Relaxed structures: Cu2GeSSe2

Biaxial strain was applied to Cu2GeSSe2 in the (010) plane. Positive strain is tensile. Indices refer to the conventional cell of the ordered crystal (Cmc21). The atoms and the rest of the lattice relaxed, so that the only stress is the imposed one.

Cu2GeSSe2 (Cmc21), relaxed in vdW-DF-C09 (SIESTA):
{"group": "Cmc2_1", "cell": {"a": 11.64, "b": 6.71, "c": 6.405}, "sites": [["Cu", "8b", 0.153, 0.1764, 0.999], ["Ge", "4a", 0, 0.3318, 0.5086], ["S", "4a", 0, 0.3351, 0.1308], ["Se", "8b", 0.1709, 0.1642, 0.6241]]}

Cu2GeSSe2 (Cmc21), -1.2% biaxial strain in the (010) plane, relaxed in r2SCAN (our DFT code):
{"group": "Cmc2_1", "cell": {"a": 11.439, "b": 6.724, "c": 6.273}, "sites": [["Cu", "8b", 0.1539, 0.1735, 0.9997], ["Ge", "4a", 0, 0.333, 0.4905], ["S", "4a", 0, 0.3402, 0.8676], ["Se", "8b", 0.1688, 0.1661, 0.3784]]}

Cu2GeSSe2 (Cmc21), -1.2% biaxial strain in the (010) plane, relaxed in PBEsol (our DFT code):
{"group": "Cmc2_1", "cell": {"a": 11.366, "b": 6.679, "c": 6.235}, "sites": [["Cu", "8b", 0.1544, 0.1736, 0.9996], ["Ge", "4a", 0, 0.3324, 0.491], ["S", "4a", 0, 0.3369, 0.8702], ["Se", "8b", 0.1707, 0.1637, 0.377]]}

Cu2GeSSe2 (Cmc21), -1.2% biaxial strain in the (010) plane, relaxed in HSE06 (our DFT code):
{"group": "Cmc2_1", "cell": {"a": 11.53, "b": 6.781, "c": 6.273}, "sites": [["Cu", "8b", 0.1529, 0.1718, 0.9996], ["Ge", "4a", 0, 0.3332, 0.4885], ["S", "4a", 0, 0.3468, 0.863], ["Se", "8b", 0.1671, 0.1696, 0.3817]]}

Cu2GeSSe2 (Cmc21), -1.2% biaxial strain in the (010) plane, relaxed in vdW-DF-C09 (SIESTA):
{"group": "Cmc2_1", "cell": {"a": 11.501, "b": 6.788, "c": 6.328}, "sites": [["Cu", "8b", 0.1522, 0.1754, 0.9996], ["Ge", "4a", 0, 0.33, 0.4908], ["S", "4a", 0, 0.3398, 0.8696], ["Se", "8b", 0.1717, 0.1613, 0.3773]]}

Cu2GeSSe2 (Cmc21), +1.2% biaxial strain in the (010) plane, relaxed in r2SCAN (our DFT code):
{"group": "Cmc2_1", "cell": {"a": 11.717, "b": 6.6, "c": 6.425}, "sites": [["Cu", "8b", 0.1552, 0.1747, 0.9986], ["Ge", "4a", 0, 0.3346, 0.5085], ["S", "4a", 0, 0.3334, 0.1324], ["Se", "8b", 0.1676, 0.1712, 0.6238]]}

Cu2GeSSe2 (Cmc21), +1.2% biaxial strain in the (010) plane, relaxed in PBEsol (our DFT code):
{"group": "Cmc2_1", "cell": {"a": 11.642, "b": 6.548, "c": 6.387}, "sites": [["Cu", "8b", 0.1557, 0.1752, 0.9988], ["Ge", "4a", 0, 0.3339, 0.5075], ["S", "4a", 0, 0.3297, 0.1297], ["Se", "8b", 0.1695, 0.1687, 0.6255]]}

Cu2GeSSe2 (Cmc21), +1.2% biaxial strain in the (010) plane, relaxed in HSE06 (our DFT code):
{"group": "Cmc2_1", "cell": {"a": 11.81, "b": 6.655, "c": 6.425}, "sites": [["Cu", "8b", 0.1541, 0.1733, 0.9978], ["Ge", "4a", 0, 0.3348, 0.5113], ["S", "4a", 0, 0.3404, 0.1388], ["Se", "8b", 0.1656, 0.1744, 0.62]]}

Cu2GeSSe2 (Cmc21), +1.2% biaxial strain in the (010) plane, relaxed in vdW-DF-C09 (SIESTA):
{"group": "Cmc2_1", "cell": {"a": 11.781, "b": 6.642, "c": 6.482}, "sites": [["Cu", "8b", 0.1539, 0.1768, 0.9984], ["Ge", "4a", 0, 0.3324, 0.5074], ["S", "4a", 0, 0.3311, 0.1304], ["Se", "8b", 0.1702, 0.1672, 0.6255]]}

Cu2GeSSe2 (Cmc21), +2.4% biaxial strain in the (010) plane, relaxed in r2SCAN (our DFT code):
{"group": "Cmc2_1", "cell": {"a": 11.856, "b": 6.544, "c": 6.502}, "sites": [["Cu", "8b", 0.1555, 0.1752, 0.9977], ["Ge", "4a", 0, 0.3351, 0.5086], ["S", "4a", 0, 0.3306, 0.1325], ["Se", "8b", 0.1671, 0.1734, 0.6246]]}

Cu2GeSSe2 (Cmc21), +2.4% biaxial strain in the (010) plane, relaxed in PBEsol (our DFT code):
{"group": "Cmc2_1", "cell": {"a": 11.78, "b": 6.488, "c": 6.462}, "sites": [["Cu", "8b", 0.1561, 0.1758, 0.9979], ["Ge", "4a", 0, 0.3343, 0.5072], ["S", "4a", 0, 0.3267, 0.1297], ["Se", "8b", 0.1691, 0.171, 0.6265]]}

Cu2GeSSe2 (Cmc21), +2.4% biaxial strain in the (010) plane, relaxed in HSE06 (our DFT code):
{"group": "Cmc2_1", "cell": {"a": 11.95, "b": 6.599, "c": 6.502}, "sites": [["Cu", "8b", 0.1544, 0.1737, 0.9965], ["Ge", "4a", 0, 0.3355, 0.5117], ["S", "4a", 0, 0.3378, 0.1399], ["Se", "8b", 0.1649, 0.1766, 0.6206]]}

Cu2GeSSe2 (Cmc21), +2.4% biaxial strain in the (010) plane, relaxed in vdW-DF-C09 (SIESTA):
{"group": "Cmc2_1", "cell": {"a": 11.921, "b": 6.572, "c": 6.559}, "sites": [["Cu", "8b", 0.1544, 0.1774, 0.9975], ["Ge", "4a", 0, 0.3334, 0.5068], ["S", "4a", 0, 0.3271, 0.1303], ["Se", "8b", 0.1697, 0.1701, 0.6268]]}

Cu2GeSSe2 (Cmc21), +2.4% biaxial strain in the (010) plane, other dimensions held, relaxed in r2SCAN (our DFT code):
{"group": "Cmc2_1", "cell": {"a": 11.856, "b": 6.66, "c": 6.502}, "sites": [["Cu", "8b", 0.1554, 0.1745, 0.9989], ["Ge", "4a", 0, 0.3348, 0.5089], ["S", "4a", 0, 0.3334, 0.1317], ["Se", "8b", 0.1669, 0.1718, 0.6237]]}

Cu2GeSSe2 (Cmc21), +2.4% biaxial strain in the (010) plane, other dimensions held, relaxed in PBEsol (our DFT code):
{"group": "Cmc2_1", "cell": {"a": 11.78, "b": 6.611, "c": 6.462}, "sites": [["Cu", "8b", 0.156, 0.1752, 0.9992], ["Ge", "4a", 0, 0.3341, 0.5075], ["S", "4a", 0, 0.3295, 0.1287], ["Se", "8b", 0.1689, 0.1691, 0.6255]]}

Cu2GeSSe2 (Cmc21), +2.4% biaxial strain in the (010) plane, other dimensions held, relaxed in HSE06 (our DFT code):
{"group": "Cmc2_1", "cell": {"a": 11.95, "b": 6.715, "c": 6.502}, "sites": [["Cu", "8b", 0.1541, 0.1727, 0.9974], ["Ge", "4a", 0, 0.3354, 0.5121], ["S", "4a", 0, 0.3411, 0.1396], ["Se", "8b", 0.1646, 0.1755, 0.6196]]}

Cu2GeSSe2 (Cmc21), +2.4% biaxial strain in the (010) plane, other dimensions held, relaxed in vdW-DF-C09 (SIESTA):
{"group": "Cmc2_1", "cell": {"a": 11.921, "b": 6.709, "c": 6.559}, "sites": [["Cu", "8b", 0.1543, 0.1766, 0.999], ["Ge", "4a", 0, 0.3331, 0.5072], ["S", "4a", 0, 0.3301, 0.1292], ["Se", "8b", 0.1696, 0.1681, 0.6256]]}
